Relaxed structures: TiNbGeSi3

A uniaxial stress strained TiNbGeSi3 along [100]. Positive strain is tensile. Indices refer to the conventional cell of the ordered crystal (C2). The atoms and the rest of the lattice relaxed, so that the only stress is the imposed one.

TiNbGeSi3 (C2), -1% uniaxial strain along [100], relaxed in PBEsol (Quantum ESPRESSO):
{"group": "C2", "cell": {"a": 4.776, "b": 8.341, "c": 4.942, "beta": 118.79}, "sites": [["Ge", "2b", 0, 0.9084, 0.5], ["Nb", "2a", 0, 0.5015, 0], ["Si", "2a", 0, 0.1608, 0], ["Si", "2a", 0, 0.8361, 0], ["Si", "2b", 0, 0.594, 0.5], ["Ti", "2b", 0, 0.2492, 0.5]]}

TiNbGeSi3 (C2), -0.5% uniaxial strain along [100], relaxed in PBEsol (Quantum ESPRESSO):
{"group": "C2", "cell": {"a": 4.8, "b": 8.337, "c": 4.943, "beta": 118.94}, "sites": [["Ge", "2b", 0, 0.9085, 0.5], ["Nb", "2a", 0, 0.5015, 0], ["Si", "2a", 0, 0.1609, 0], ["Si", "2a", 0, 0.836, 0], ["Si", "2b", 0, 0.5938, 0.5], ["Ti", "2b", 0, 0.2493, 0.5]]}

TiNbGeSi3 (C2), +0.5% uniaxial strain along [100], relaxed in PBEsol (Quantum ESPRESSO):
{"group": "C2", "cell": {"a": 4.849, "b": 8.329, "c": 4.946, "beta": 119.23}, "sites": [["Ge", "2b", 0, 0.9087, 0.5], ["Nb", "2a", 0, 0.5015, 0], ["Si", "2a", 0, 0.161, 0], ["Si", "2a", 0, 0.8359, 0], ["Si", "2b", 0, 0.5935, 0.5], ["Ti", "2b", 0, 0.2494, 0.5]]}

TiNbGeSi3 (C2), +1% uniaxial strain along [100], relaxed in PBEsol (Quantum ESPRESSO):
{"group": "C2", "cell": {"a": 4.873, "b": 8.325, "c": 4.948, "beta": 119.38}, "sites": [["Ge", "2b", 0, 0.9088, 0.5], ["Nb", "2a", 0, 0.5015, 0], ["Si", "2a", 0, 0.1611, 0], ["Si", "2a", 0, 0.8358, 0], ["Si", "2b", 0, 0.5933, 0.5], ["Ti", "2b", 0, 0.2495, 0.5]]}

TiNbGeSi3 (C2), +1% uniaxial strain along [100], other dimensions held, relaxed in PBEsol (Quantum ESPRESSO):
{"group": "C2", "cell": {"a": 4.873, "b": 8.332, "c": 4.956, "beta": 119.33}, "sites": [["Ge", "2b", 0, 0.9088, 0.5], ["Nb", "2a", 0, 0.5015, 0], ["Si", "2a", 0, 0.1611, 0], ["Si", "2a", 0, 0.8359, 0], ["Si", "2b", 0, 0.5933, 0.5], ["Ti", "2b", 0, 0.2495, 0.5]]}
